Relaxed structures: CdZn4S5

A uniaxial stress strained CdZn4S5 along [0001]. Positive strain is tensile. Indices refer to the conventional cell of the ordered crystal (R3m). The atoms and the rest of the lattice relaxed, so that the only stress is the imposed one.

CdZn4S5 (R3m), -1% uniaxial strain along [0001], relaxed in PBEsol (VASP):
{"group": "R3m", "cell": {"a": 3.852, "c": 47.108}, "sites": [["Cd", "3a", 0, 0, 0.9988], ["S", "3a", 0, 0, 0.0855], ["S", "3a", 0, 0, 0.2146], ["S", "3a", 0, 0, 0.4833], ["S", "3a", 0, 0, 0.6879], ["S", "3a", 0, 0, 0.9458], ["Zn", "3a", 0, 0, 0.1345], ["Zn", "3a", 0, 0, 0.2637], ["Zn", "3a", 0, 0, 0.5324], ["Zn", "3a", 0, 0, 0.7368]]}

CdZn4S5 (R3m), +1% uniaxial strain along [0001], relaxed in PBEsol (VASP):
{"group": "R3m", "cell": {"a": 3.831, "c": 48.059}, "sites": [["Cd", "3a", 0, 0, 0.9985], ["S", "3a", 0, 0, 0.0858], ["S", "3a", 0, 0, 0.2149], ["S", "3a", 0, 0, 0.4836], ["S", "3a", 0, 0, 0.6882], ["S", "3a", 0, 0, 0.9461], ["Zn", "3a", 0, 0, 0.1342], ["Zn", "3a", 0, 0, 0.2634], ["Zn", "3a", 0, 0, 0.5321], ["Zn", "3a", 0, 0, 0.7365]]}

CdZn4S5 (R3m), +2% uniaxial strain along [0001], relaxed in PBEsol (VASP):
{"group": "R3m", "cell": {"a": 3.821, "c": 48.535}, "sites": [["Cd", "3a", 0, 0, 0.9984], ["S", "3a", 0, 0, 0.0859], ["S", "3a", 0, 0, 0.2151], ["S", "3a", 0, 0, 0.4837], ["S", "3a", 0, 0, 0.6883], ["S", "3a", 0, 0, 0.9463], ["Zn", "3a", 0, 0, 0.1341], ["Zn", "3a", 0, 0, 0.2632], ["Zn", "3a", 0, 0, 0.532], ["Zn", "3a", 0, 0, 0.7363]]}

CdZn4S5 (R3m), +2% uniaxial strain along [0001], other dimensions held, relaxed in PBEsol (VASP):
{"group": "R3m", "cell": {"a": 3.841, "c": 48.535}, "sites": [["Cd", "3a", 0, 0, 0.9985], ["S", "3a", 0, 0, 0.0858], ["S", "3a", 0, 0, 0.215], ["S", "3a", 0, 0, 0.4837], ["S", "3a", 0, 0, 0.6882], ["S", "3a", 0, 0, 0.9463], ["Zn", "3a", 0, 0, 0.1341], ["Zn", "3a", 0, 0, 0.2633], ["Zn", "3a", 0, 0, 0.532], ["Zn", "3a", 0, 0, 0.7363]]}
